Orthorhombic MoNiP from first principles

The starting structure is a calculated one from the Open Quantum Materials Database.

How was it computed?
We optimised the atoms and lattice with plane-wave r2SCAN in our DFT code, keeping the symmetry. We then ran the hybrid HSE06 (our DFT code) on the result. For comparison we relaxed it with PBEsol (our DFT code).

Computing times, on virtual CPUs of a shared AMD EPYC server
Method | k-points | One run
r2SCAN (our DFT code) | 6×9×5 | 61 s on 1 CPU
r2SCAN (VASP) | 6×9×5 | not given
PBEsol (our DFT code) | 6×9×5 | 44 s on 1 CPU
r2SCAN (our DFT code, second run) | 6×9×5 | 58 s on 2 CPUs
HSE06 (our DFT code) | 6×9×5 | 51 s on 8 CPUs
HSEsol (our DFT code) | 6×9×5 | 48 s on 8 CPUs
PBEsol+DMFT (w2dynamics) | 10×6×6 | not given
One run is the wall time to compute the 12-atom cell from scratch, at fixed geometry with those k-points, plus any analysis of its bands, orbitals and charges, which differs between methods. DMFT's k-points and times are for primitive cells, which can have fewer atoms, and one run covers its bands and all the iterations of its loop.

The properties listed below are for a state with no moment on Ni. The formation energy's elemental references include orthorhombic P. HSE06 tends to make a metal's bands too wide and its moments too large, so a GGA is often nearer to measurement. The density of states is a broadened average over interpolated bands, and can be 20% or more from the value at the Fermi level itself.

Where are the atoms?
The crystal is orthorhombic (Pnma). Its primitive cell in extended XYZ format, in Å:
12
Lattice="5.7516 0 0 0 3.627 0 0 0 6.9874" pbc="T T T"
P 4.355 0.907 2.665
P 1.396 2.72 4.323
P 4.272 2.72 6.159
P 1.479 0.907 0.829
Ni 3.668 0.907 0.454
Ni 2.083 2.72 6.533
Ni 4.959 2.72 3.948
Ni 0.792 0.907 3.039
Mo 3.03 0.907 4.699
Mo 2.722 2.72 2.288
Mo 5.598 2.72 1.205
Mo 0.154 0.907 5.782

What does the calculation predict?
Formation energy (eV/atom): r2SCAN gives −0.547, PBEsol gives −0.634
Volume per atom (Å³): r2SCAN gives 12.15, PBEsol gives 12.00
Bulk modulus (GPa): PBEsol gives 262
Density of states within 0.4 eV of E_F (states/eV per atom): r2SCAN gives 0.71, HSE06 gives 0.51, PBEsol gives 0.75
Shear modulus (GPa): PBEsol gives 85
Debye temperature from elasticity (K): PBEsol gives 461

It has no band gap in r2SCAN, and the states at the Fermi level are mainly Mo d and Ni d. It has none in HSE06 or HSEsol either. Dynamical mean-field theory (PBEsol+DMFT in w2dynamics; U = 3.2 eV and J = 0.53 eV on Mo d; U = 8.5 eV and J = 0.93 eV on Ni d; a static U of 2 eV on P p) describes the paramagnet at 600 K. Such results depend on U and J, and some true Mott insulators stay metals. The paramagnet is a Fermi liquid. It has a mass enhancement of 1.2 and no large unscreened d moment.

What is known of its stability?
At 0 K, PBEsol finds no imaginary vibration at the zone centre.